Relaxed structures: Sn

In pure Sn, one Sn atom in 32 was replaced by Ca, Y or Rh. All runs used one cell of 32 atoms, in which the atoms and the lattice relaxed.

Sn (Fd-3m), relaxed in vdW-DF-cx (SIESTA):
{"group": "Fd-3m", "origin": 2, "cell": {"a": 6.598}, "sites": [["Sn", "8b", 0.125, 0.125, 0.625]]}

Ca substituting for Sn in Sn (Fd-3m), 1 in 32, relaxed in r2SCAN (our DFT code):
{"group": "I-43m", "cell": {"a": 13.221}, "sites": [["Ca", "2a", 0, 0, 0], ["Sn", "6b", 0, 0, 0.5], ["Sn", "8c", 0.1332, 0.1332, 0.1332], ["Sn", "24g", 0.002, 0.2525, 0.2525], ["Sn", "24g", 0.1229, 0.1229, 0.6265]]}

Ca substituting for Sn in Sn (Fd-3m), 1 in 32, relaxed in PBEsol (our DFT code):
{"group": "I-43m", "cell": {"a": 13.159}, "sites": [["Ca", "2a", 0, 0, 0], ["Sn", "6b", 0, 0, 0.5], ["Sn", "8c", 0.133, 0.133, 0.133], ["Sn", "24g", 0.0021, 0.2526, 0.2526], ["Sn", "24g", 0.1229, 0.1229, 0.6267]]}

Ca substituting for Sn in Sn (Fd-3m), 1 in 32, relaxed in SOGGA (VASP):
{"group": "I-43m", "cell": {"a": 13.104}, "sites": [["Ca", "2a", 0, 0, 0], ["Sn", "6b", 0, 0, 0.5], ["Sn", "8c", 0.1335, 0.1335, 0.1335], ["Sn", "24g", 0.0019, 0.2528, 0.2528], ["Sn", "24g", 0.1229, 0.1229, 0.6266]]}

Ca substituting for Sn in Sn (Fd-3m), 1 in 32, relaxed in r2SCAN+D3(BJ) (our DFT code):
{"group": "I-43m", "cell": {"a": 13.155}, "sites": [["Ca", "2a", 0, 0, 0], ["Sn", "6b", 0, 0, 0.5], ["Sn", "8c", 0.1331, 0.1331, 0.1331], ["Sn", "24g", 0.0019, 0.2525, 0.2525], ["Sn", "24g", 0.1229, 0.1229, 0.6265]]}

Ca substituting for Sn in Sn (Fd-3m), 1 in 32, relaxed in HSEsol (our DFT code):
{"group": "I-43m", "cell": {"a": 13.058}, "sites": [["Ca", "2a", 0, 0, 0], ["Sn", "6b", 0, 0, 0.5], ["Sn", "8c", 0.1337, 0.1337, 0.1337], ["Sn", "24g", 0.0017, 0.2526, 0.2526], ["Sn", "24g", 0.1229, 0.1229, 0.6264]]}

Ca substituting for Sn in Sn (Fd-3m), 1 in 32, relaxed in HSE06 (our DFT code):
{"group": "I-43m", "cell": {"a": 13.203}, "sites": [["Ca", "2a", 0, 0, 0], ["Sn", "6b", 0, 0, 0.5], ["Sn", "8c", 0.1336, 0.1336, 0.1336], ["Sn", "24g", 0.0019, 0.2526, 0.2526], ["Sn", "24g", 0.1229, 0.1229, 0.6265]]}

Ca substituting for Sn in Sn (Fd-3m), 1 in 32, relaxed in vdW-DF-cx (SIESTA):
{"group": "I-43m", "cell": {"a": 13.28}, "sites": [["Ca", "2a", 0, 0, 0], ["Sn", "6b", 0, 0, 0.5], ["Sn", "8c", 0.1322, 0.1322, 0.1322], ["Sn", "24g", 0.0025, 0.2527, 0.2527], ["Sn", "24g", 0.1228, 0.1228, 0.6269]]}

Y substituting for Sn in Sn (Fd-3m), 1 in 32, relaxed in r2SCAN (our DFT code):
{"group": "I-43m", "cell": {"a": 13.206}, "sites": [["Sn", "6b", 0, 0, 0.5], ["Sn", "8c", 0.1311, 0.1311, 0.1311], ["Sn", "24g", 0.0028, 0.2524, 0.2524], ["Sn", "24g", 0.1231, 0.1231, 0.6264], ["Y", "2a", 0, 0, 0]]}

Y substituting for Sn in Sn (Fd-3m), 1 in 32, relaxed in PBEsol (our DFT code):
{"group": "I-43m", "cell": {"a": 13.142}, "sites": [["Sn", "6b", 0, 0, 0.5], ["Sn", "8c", 0.1307, 0.1307, 0.1307], ["Sn", "24g", 0.0028, 0.2525, 0.2525], ["Sn", "24g", 0.1231, 0.1231, 0.6266], ["Y", "2a", 0, 0, 0]]}

Y substituting for Sn in Sn (Fd-3m), 1 in 32, relaxed in SOGGA (VASP):
{"group": "I-43m", "cell": {"a": 13.087}, "sites": [["Sn", "6b", 0, 0, 0.5], ["Sn", "8c", 0.131, 0.131, 0.131], ["Sn", "24g", 0.0027, 0.2526, 0.2526], ["Sn", "24g", 0.123, 0.123, 0.6267], ["Y", "2a", 0, 0, 0]]}

Y substituting for Sn in Sn (Fd-3m), 1 in 32, relaxed in r2SCAN+D3(BJ) (our DFT code):
{"group": "I-43m", "cell": {"a": 13.139}, "sites": [["Sn", "6b", 0, 0, 0.5], ["Sn", "8c", 0.131, 0.131, 0.131], ["Sn", "24g", 0.0027, 0.2525, 0.2525], ["Sn", "24g", 0.1231, 0.1231, 0.6265], ["Y", "2a", 0, 0, 0]]}

Y substituting for Sn in Sn (Fd-3m), 1 in 32, relaxed in HSEsol (our DFT code):
{"group": "I-43m", "cell": {"a": 13.043}, "sites": [["Sn", "6b", 0, 0, 0.5], ["Sn", "8c", 0.1315, 0.1315, 0.1315], ["Sn", "24g", 0.0026, 0.2526, 0.2526], ["Sn", "24g", 0.123, 0.123, 0.6265], ["Y", "2a", 0, 0, 0]]}

Y substituting for Sn in Sn (Fd-3m), 1 in 32, relaxed in HSE06 (our DFT code):
{"group": "I-43m", "cell": {"a": 13.184}, "sites": [["Sn", "6b", 0, 0, 0.5], ["Sn", "8c", 0.1313, 0.1313, 0.1313], ["Sn", "24g", 0.0026, 0.2525, 0.2525], ["Sn", "24g", 0.1231, 0.1231, 0.6263], ["Y", "2a", 0, 0, 0]]}

Y substituting for Sn in Sn (Fd-3m), 1 in 32, relaxed in vdW-DF-cx (SIESTA):
{"group": "I-43m", "cell": {"a": 13.261}, "sites": [["Sn", "6b", 0, 0, 0.5], ["Sn", "8c", 0.1299, 0.1299, 0.1299], ["Sn", "24g", 0.0032, 0.2524, 0.2524], ["Sn", "24g", 0.123, 0.123, 0.6268], ["Y", "2a", 0, 0, 0]]}

Rh substituting for Sn in Sn (Fd-3m), 1 in 32, relaxed in r2SCAN (our DFT code):
{"group": "I-43m", "cell": {"a": 13.052}, "sites": [["Rh", "2a", 0, 0, 0], ["Sn", "6b", 0, 0, 0.5], ["Sn", "8c", 0.1134, 0.1134, 0.1134], ["Sn", "24g", 0.0009, 0.247, 0.247], ["Sn", "24g", 0.1257, 0.3738, 0.3738]]}

Rh substituting for Sn in Sn (Fd-3m), 1 in 32, relaxed in PBEsol (our DFT code):
{"group": "I-43m", "cell": {"a": 12.998}, "sites": [["Rh", "2a", 0, 0, 0], ["Sn", "6b", 0, 0, 0.5], ["Sn", "8c", 0.1128, 0.1128, 0.1128], ["Sn", "24g", 0.0015, 0.2469, 0.2469], ["Sn", "24g", 0.1259, 0.3739, 0.3739]]}

Rh substituting for Sn in Sn (Fd-3m), 1 in 32, relaxed in SOGGA (VASP):
{"group": "I-43m", "cell": {"a": 12.94}, "sites": [["Rh", "2a", 0, 0, 0], ["Sn", "6b", 0, 0, 0.5], ["Sn", "8c", 0.1129, 0.1129, 0.1129], ["Sn", "24g", 0.0017, 0.2469, 0.2469], ["Sn", "24g", 0.126, 0.374, 0.374]]}

Rh substituting for Sn in Sn (Fd-3m), 1 in 32, relaxed in r2SCAN+D3(BJ) (our DFT code):
{"group": "I-43m", "cell": {"a": 12.988}, "sites": [["Rh", "2a", 0, 0, 0], ["Sn", "6b", 0, 0, 0.5], ["Sn", "8c", 0.1136, 0.1136, 0.1136], ["Sn", "24g", 0.001, 0.2471, 0.2471], ["Sn", "24g", 0.1257, 0.3739, 0.3739]]}

Rh substituting for Sn in Sn (Fd-3m), 1 in 32, relaxed in HSEsol (our DFT code):
{"group": "I-43m", "cell": {"a": 12.892}, "sites": [["Rh", "2a", 0, 0, 0], ["Sn", "6b", 0, 0, 0.5], ["Sn", "8c", 0.1135, 0.1135, 0.1135], ["Sn", "24g", 0.0009, 0.247, 0.247], ["Sn", "24g", 0.1257, 0.3739, 0.3739]]}

Rh substituting for Sn in Sn (Fd-3m), 1 in 32, relaxed in HSE06 (our DFT code):
{"group": "I-43m", "cell": {"a": 13.031}, "sites": [["Rh", "2a", 0, 0, 0], ["Sn", "6b", 0, 0, 0.5], ["Sn", "8c", 0.1136, 0.1136, 0.1136], ["Sn", "24g", 0.0004, 0.247, 0.247], ["Sn", "24g", 0.1255, 0.3737, 0.3737]]}

Rh substituting for Sn in Sn (Fd-3m), 1 in 32, relaxed in vdW-DF-cx (SIESTA):
{"group": "I-43m", "cell": {"a": 13.124}, "sites": [["Rh", "2a", 0, 0, 0], ["Sn", "6b", 0, 0, 0.5], ["Sn", "8c", 0.113, 0.113, 0.113], ["Sn", "24g", 0.0015, 0.247, 0.247], ["Sn", "24g", 0.1259, 0.3739, 0.3739]]}
